Computed properties of TaCr2BC (Pmc21)

This crystal was built from TaMo2B2 (P4/mbm) by replacing 50% of the B by C in an ordered pattern, then replacing Mo by Cr.

Method
Structure relaxed by PBEsol in our DFT code. Also run on that structure: the hybrid HSE06 (our DFT code) and MN15-L (VASP). Relaxed separately: the machine-learned potential MACE-MPA-0.

Computing times, on virtual CPUs of a shared AMD EPYC server
Method | k-points | One run
PBEsol (our DFT code) | 5×5×10 | 32 s on 1 CPU
r2SCAN (Quantum ESPRESSO) | 5×5×10 | not given
MN15-L (VASP) | 5×5×10 | not given
HSE06 (our DFT code) | 5×5×10 | 70 s on 4 CPUs
RPA@r2SCAN (VASP) | n/a | not given
MACE-MPA-0 | n/a | under 1 s on 1 CPU
One run is the wall time to compute the 10-atom cell from scratch, at fixed geometry with those k-points, plus any analysis of its bands, orbitals and charges, which differs between methods. The RPA's time for a cell covers about twenty starts of its program, on the primitive cell and several k-meshes, which count as one run.

A machine-learned potential finds that this structure, once disturbed, distorts and gains at least 108 meV per atom. The properties listed below are for a state with no moment on Cr. The formation energy's elemental references include diamond-cubic C. HSE06 tends to make a metal's bands too wide and its moments too large, so a GGA is often nearer to measurement. MN15-L is a nonseparable meta-GGA of the Minnesota family, fitted mostly to molecules. The density of states is a broadened average over interpolated bands, and can be 20% or more from the value at the Fermi level itself.

Structure
Orthorhombic, Pmc21 (No. 26), with a = 2.966 Å, b = 5.942 Å, c = 5.678 Å
B 2a (0, 0.119, 0.883)
C 2a (0, 0.316, 0.098)
Cr 2b (1/2, 0.052, 0.162), 2b (1/2, 0.618, 0.369)
Ta 2a (0, 0.278, 0.489)

Stability
At 0 K, PBEsol finds it unstable against strain. The RPA's numerical error is about 5 meV per atom in a crystal with a clear gap and 15 in one without, or at times three times that, so it doesn't resolve smaller differences. Its formation energies count from magnetic elements whose own energies can be 0.1 to 0.2 eV per atom off. In RPA@r2SCAN (VASP), at the PBEsol geometry and so with some strain energy, this crystal's formation energy from the elements is −0.045 eV/atom.

Properties
Formation energy (eV/atom): PBEsol gives −0.100, MACE-MPA-0 gives −0.090
Volume per atom (Å³): PBEsol gives 10.01, MACE-MPA-0 gives 9.95
Density of states at E_F (states/eV per atom): PBEsol gives 0.80, HSE06 gives 0.45, MN15-L gives 0.73
Highest phonon at Γ (cm⁻¹): PBEsol gives 741, MACE-MPA-0 gives 579

It has no band gap in PBEsol, and the states at the Fermi level are mainly Cr d. It has none in HSE06 either.